Computed properties of WRu2Al (Fm-3m)

The starting structure is that of NbRu2Al (Fm-3m), with Nb replaced by W.

The geometry is from PBEsol (GPAW, 650 eV cutoff) under symmetry constraints. Values from the machine-learned potential MACE-MPA-0 and PBE (VASP) follow a separate relaxation.

Computing times, on virtual CPUs of a shared server
Method | k-points | One run
PBEsol (GPAW) | 11×11×11 | 73 s on 2 CPUs
PBE (VASP) | 11×11×11 | not given
r2SCAN (GPAW) | 11×11×11 | 2 min on 2 CPUs
MACE-MPA-0 | n/a | under 1 s on 1 CPU
One run is the wall time to compute the 4-atom cell from scratch, at fixed geometry with those k-points, plus any analysis of its bands, orbitals and charges, which differs between methods.

The density of states is a broadened average over interpolated bands, and can be 20% or more from the value at the Fermi level itself. The Fermi velocity is from interpolated bands, which at times puts it 10 to 20% too low.

The crystal is cubic, Fm-3m (No. 225), with a = 6.074 Å. Its sites are Al 4a (0, 0, 0); Ru 8c (1/4, 1/4, 1/4); W 4b (0, 0, 1/2).

Volume per atom (Å³): PBEsol gives 14.00, MACE-MPA-0 gives 14.24, PBE gives 14.29
Bulk modulus (GPa): MACE-MPA-0 gives 300
Density of states at E_F (states/eV per atom): PBEsol gives 0.98, PBE gives 1.02
Mean Fermi velocity (10⁵ m/s): PBEsol gives 2.6, PBE gives 2.5

It has no band gap in PBEsol, and the states at the Fermi level are mainly Ru d and W d.

At 0 K, MACE-MPA-0 finds no imaginary vibration in a supercell of 32 atoms.